Ge3TeSe8 (R-3m)

Ge3TeSe8 was modelled from Sn3TeSe8 (C2/m) by replacing Sn by Ge.

Structure relaxed by r2SCAN+rVV10 in our DFT code. Also run on that structure: the hybrid HSE06 (our DFT code) and LDA (GPAW). Relaxed separately: rVV10 (our DFT code).

Computing times, on virtual CPUs of a shared AMD EPYC server
Method | k-points | One run
r2SCAN+rVV10 (our DFT code) | 5×5×5 | 67 s on 1 CPU
rVV10 (our DFT code) | 5×5×5 | 43 s on 1 CPU
LDA (GPAW) | 5×5×5 | not given
r2SCAN+rVV10 (VASP) | 5×5×5 | not given
r2SCAN-L (VASP) | 5×5×5 | not given
HSE12 (our DFT code) | 3×3×3 | 76 s on 2 CPUs
HSE06 (our DFT code) | 5×5×5 | 96 s on 8 CPUs
One run is the wall time to compute the 12-atom cell from scratch, at fixed geometry with those k-points, plus any analysis of its bands, orbitals and charges, which differs between methods.

HSE06 tends to make a metal's bands too wide and its moments too large, so a GGA is often nearer to measurement. The density of states is a broadened average over interpolated bands, and can be 20% or more from the value at the Fermi level itself.

Property | Method and value
Formation energy (eV/atom) | r2SCAN+rVV10 gives −0.110, rVV10 gives −0.041
Volume per atom (Å³) | r2SCAN+rVV10 gives 24.10, rVV10 gives 24.99
Bulk modulus (GPa) | rVV10 gives 35
Density of states within 0.4 eV of E_F (states/eV per atom) | r2SCAN+rVV10 gives 0.23, HSE06 gives 0.17, rVV10 gives 0.47, LDA gives 0.32
Shear modulus (GPa) | rVV10 gives 15
Highest phonon at Γ (cm⁻¹) | r2SCAN+rVV10 gives 280, rVV10 gives 245

It has no band gap in r2SCAN+rVV10, and the states at the Fermi level are mainly Se p. It has none in HSE06 either.

At 0 K, r2SCAN+rVV10 finds no imaginary vibration at the zone centre.

{"space_group": "R-3m (No. 166, hexagonal axes)", "abc_angstrom": [7.351, 7.351, 18.541], "angles": [90, 90, 120], "sites": [["Se", "6c", 0, 0, 0.2539], ["Se", "18h", 0.1761, 0.3521, 0.0841], ["Ge", "9e", 0, 0.5, 0], ["Te", "3a", 0, 0, 0]]}